Crystal record: InGa3N2Sb2 (R3m)

This crystal was built from InGa3As2Sb2 (R3m; itself made from GaAs by substitution) by replacing As by N.

PBE: plane-wave DFT (VASP), gave the structure
PET-MAD-S 1.6: machine-learned potential, relaxed for itself

Computing times, on virtual CPUs of a shared server
Method | k-points | One run
PBE (VASP) | 11×11×11 | 3.5 min on 8 CPUs
PET-MAD-S 1.6 | n/a | under 1 s on 1 CPU
One run is the wall time to compute the 8-atom cell from scratch, at fixed geometry with those k-points, plus any analysis of its bands, orbitals and charges, which differs between methods.

A machine-learned potential finds that this structure, once disturbed, distorts and gains at least 158 meV per atom. The density of states is a broadened average over interpolated bands, and can be 20% or more from the value at the Fermi level itself.

data_InGa3N2Sb2
_symmetry_space_group_name_H-M 'R3m'
_symmetry_Int_Tables_number 160
_cell_length_a 3.859
_cell_length_b 3.859
_cell_length_c 39.73
_cell_angle_alpha 90
_cell_angle_beta 90
_cell_angle_gamma 120
loop_
_atom_site_label
_atom_site_fract_x
_atom_site_fract_y
_atom_site_fract_z
Ga1 0 0 0.017
Ga2 0 0 0.2478
Ga3 0 0 0.4809
N1 0 0 0.4326
N2 0 0 0.6943
In1 0 0 0.7495
Sb1 0 0 0.9467
Sb2 0 0 0.1811

At 0 K, PET-MAD-S 1.6 finds it unstable, with imaginary vibration in a supercell of 32 atoms (down to 35i cm⁻¹). In PBE it is unstable against its elements.

Method | Formation energy (eV/atom) | Volume per atom (Å³) | Bulk modulus (GPa) | Density of states at E_F (states/eV per atom)
PBE | 0.205 | 21.35 | n/a | 0.22
PET-MAD-S 1.6 | 0.107 | 20.48 | 72 | n/a

It has no band gap in PBE.